V2MnGaO6 (R3)

V2MnGaO6 was modelled from VFeO3 (C2; itself made from V2O3 by substitution) by replacing Fe by Mn, then replacing 50% of the Mn by Ga in an ordered pattern.

Method
VASP relaxed the cell in PBEsol, with PBE PAW potentials (O, V_sv, Mn_pv, Ga_d), a 520 eV cutoff, Gaussian smearing of 0.1 eV. That geometry also served for PBE+U (GPAW; U = 3.9 eV on Mn 3d, U = 3.25 eV on V 3d). A copy was also relaxed with the machine-learned potential PET-OMat-S.

Computing times, on virtual CPUs of a shared server
Method | k-points | One run
PBEsol (VASP) | 7×7×7 | not given
PBE+U (GPAW) | 7×7×7 | 5.1 min on 8 CPUs
PET-OMat-S | n/a | under 1 s on 1 CPU
One run is the wall time to compute the 10-atom cell from scratch, at fixed geometry with those k-points, plus any analysis of its bands, orbitals and charges, which differs between methods.

The density of states is a broadened average over interpolated bands, and can be 20% or more from the value at the Fermi level itself. PBEsol often misses the gap of magnetic compounds like this one. The formation energy's elemental references include antiferromagnetic fcc Mn. Bulk V2MnGaO6 was computed with parallel spins. At its relaxed geometry under PBEsol, the lower of two antiparallel starts ends about 45 meV per magnetic atom higher, and no other order was tried.

Structure
data_V2MnGaO6
_symmetry_space_group_name_H-M 'R3'
_symmetry_Int_Tables_number 146
_cell_length_a 5.048
_cell_length_b 5.048
_cell_length_c 13.507
_cell_angle_alpha 90
_cell_angle_beta 90
_cell_angle_gamma 120
loop_
_atom_site_label
_atom_site_fract_x
_atom_site_fract_y
_atom_site_fract_z
O1 0.2887 0.3021 0.0012
O2 0.0173 0.3541 0.1644
V1 0 0 0.1042
V2 0 0 0.8979
Ga1 0 0 0.3949
Mn1 0 0 0.6062

Stability
At 0 K, PET-OMat-S finds it unstable against strain.

Properties
Property | Method and value
Formation energy (eV/atom) | PBEsol gives −2.068
Spin moment per atom (μB) | PBEsol gives 0.80, PBE+U gives 0.80
Volume per atom (Å³) | PBEsol gives 9.94, PET-OMat-S gives 10.72
Density of states within 0.4 eV of E_F (states/eV per atom) | PBEsol gives 0.45, PBE+U gives 0.26

It has no band gap in PBEsol, and the states at the Fermi level are mainly V d.